Computed properties of AgBi2F8 (C2/m)

The starting structure is a calculated one from the Alexandria database (agm003527781).

We optimised the atoms and lattice with plane-wave r2SCAN in VASP, keeping the symmetry. We then ran mBEEF (VASP) and LDA (GPAW) on the result. For comparison we relaxed it with the machine-learned potential PET-MAD-S 1.6.

Computing times, on virtual CPUs of a shared Intel Xeon server
Method | k-points | One run
r2SCAN (VASP) | 8×5×8 | not given
r2SCAN (GPAW) | 8×5×8 | 12 min on 8 CPUs
LDA (GPAW) | 8×5×8 | 7.3 min on 4 CPUs
mBEEF (VASP) | 8×5×8 | not given
PET-MAD-S 1.6 | n/a | under 1 s on 1 CPU
One run is the wall time to compute the 11-atom cell from scratch, at fixed geometry with those k-points, plus any analysis of its bands, orbitals and charges, which differs between methods.

mBEEF is a meta-GGA that was fitted to molecules, solids and adsorption together. The density of states is a broadened average over interpolated bands, and can be 20% or more from the value at the Fermi level itself.

Property | Method and value
Formation energy (eV/atom) | r2SCAN gives −2.224, PET-MAD-S 1.6 gives −2.232
Volume per atom (Å³) | r2SCAN gives 13.38, PET-MAD-S 1.6 gives 13.54
Bulk modulus (GPa) | PET-MAD-S 1.6 gives 51
Density of states within 0.4 eV of E_F (states/eV per atom) | r2SCAN gives 0.32, mBEEF gives 0.27, LDA gives 0.38
Shear modulus (GPa) | PET-MAD-S 1.6 gives 24
Debye temperature from elasticity (K) | PET-MAD-S 1.6 gives 251
Highest phonon at Γ (cm⁻¹) | PET-MAD-S 1.6 gives 389

It has no band gap in r2SCAN, and the states at the Fermi level are mainly F p and Ag d. Local-orbital PBEsol in the program SIESTA disagrees on the bulk modulus, giving 82 GPa. The hybrid HSE06 in the program VASP has no result, as it failed a test of convergence.

At 0 K, local-orbital PBEsol in the program SIESTA finds no imaginary vibration at the zone centre.

The crystal is monoclinic, C2/m (No. 12), with a = 14.655 Å, b = 3.647 Å, c = 5.805 Å, β = 108.5°. Its sites are F 4i (0.0936, 0, 0.473), 4i (0.8224, 0, 0.032), 4i (0.2856, 0, 0.670), 4i (0.4678, 0, 0.171); Ag 2a (0, 0, 0); Bi 4i (0.3244, 0, 0.312).